Orthorhombic Hf3Nb5N8 from first principles

The starting structure is that of NbN (P6_3/mmc), with 3/8 of the Nb replaced by Hf in one ordered arrangement.

How was it computed?
Structure relaxed by PBEsol in the program VASP. Relaxed separately: the machine-learned potential MACE-MPA-0.

Computing times, on virtual CPUs of a shared server
Method | k-points | One run
PBEsol (VASP) | 7×7×7 | 3.1 min on 6 CPUs
LAK (VASP) | 7×7×7 | 4.6 min on 16 CPUs
MACE-MPA-0 | n/a | under 1 s on 1 CPU
One run is the wall time to compute the 16-atom cell from scratch, at fixed geometry with those k-points, plus any analysis of its bands, orbitals and charges, which differs between methods.

The density of states is a broadened average over interpolated bands, and can be 20% or more from the value at the Fermi level itself. A review of the runs doubts the density of states, as the average over energy may be far from the value at the Fermi level itself, and can even change the other way.

Where are the atoms?
Orthorhombic, Fmm2 (No. 42), with a = 6.012 Å, b = 10.981 Å, c = 10.415 Å
N 16e (0.249, 0.1276, 0.1247), 8c (0, 0.3727, 0.3755), 8c (0, 0.1285, 0.3750)
Nb 8c (0, 0.2496, 0.2080), 8b (1/4, 1/4, 0.4587), 4a (0, 0, 0.0417)
Hf 8d (0.250, 0, 0.2919), 4a (0, 0, 0.5413)

What is known of its stability?
At 0 K, MACE-MPA-0 finds no imaginary vibration in a supercell of 64 atoms.

What does the calculation predict?
Property | Method and value
Formation energy (eV/atom) | PBEsol gives −1.561, MACE-MPA-0 gives −1.354
Volume per atom (Å³) | PBEsol gives 10.74, MACE-MPA-0 gives 11.06
Bulk modulus (GPa) | MACE-MPA-0 gives 326
Density of states within 0.4 eV of E_F (states/eV per atom) | PBEsol gives 0.33

It has no band gap in PBEsol, and the states at the Fermi level are mainly Nb d and Hf d.